Relaxed structures: SrPbSn2O6

In SrPbSn2O6, every Sr atom was replaced by Ca or Ba. Each began in the structure of SrPbSn2O6, and the atoms and the lattice relaxed within its symmetry.

BaPbSn2O6 (Amm2), held on the lattice of SrPbSn2O6, relaxed in PBE (GPAW):
{"group": "Amm2", "cell": {"a": 8.232, "b": 5.816, "c": 5.854}, "sites": [["Ba", "2a", 0, 0, 0.0203], ["O", "2a", 0, 0, 0.52], ["O", "2b", 0.5, 0, 0.5496], ["O", "8f", 0.2514, 0.2413, 0.7805], ["Pb", "2b", 0.5, 0, 0.9679], ["Sn", "4c", 0.2517, 0, 0.5172]]}
